Relaxed structures: Hf3Zr2N5

In Hf3Zr2N5, a fraction x of the Hf atoms was replaced by Nb. Every composition used one cell of 10 atoms with 3 of these sites, and the atoms and the lattice relaxed.

Hf3Zr2N5 (C2/m), relaxed in PBE (VASP):
{"group": "C2/m", "cell": {"a": 10.724, "b": 3.221, "c": 7.895, "beta": 119.58}, "sites": [["Hf", "2a", 0, 0, 0], ["Hf", "4i", 0.099, 0.5, 0.4012], ["N", "2c", 0, 0, 0.5], ["N", "4i", 0.0926, 0.5, 0.8972], ["N", "4i", 0.1966, 0, 0.3035], ["Zr", "4i", 0.2011, 0, 0.8032]]}

HfNb2Zr2N5 (Cm), relaxed in PBE (VASP):
{"group": "Cm", "cell": {"a": 10.644, "b": 3.186, "c": 7.786, "beta": 119.29}, "sites": [["Hf", "2a", 0.1001, 0.5, 0.3968], ["N", "2a", 0.0017, 0, 0.5002], ["N", "2a", 0.1031, 0.5, 0.9032], ["N", "2a", 0.1959, 0, 0.302], ["N", "2a", 0.295, 0.5, 0.6926], ["N", "2a", 0.4044, 0, 0.102], ["Nb", "2a", 0.4055, 0, 0.6148], ["Nb", "2a", 0.4947, 0.5, 0.9832], ["Zr", "2a", 0.2013, 0, 0.8018], ["Zr", "2a", 0.2982, 0.5, 0.2035]]}
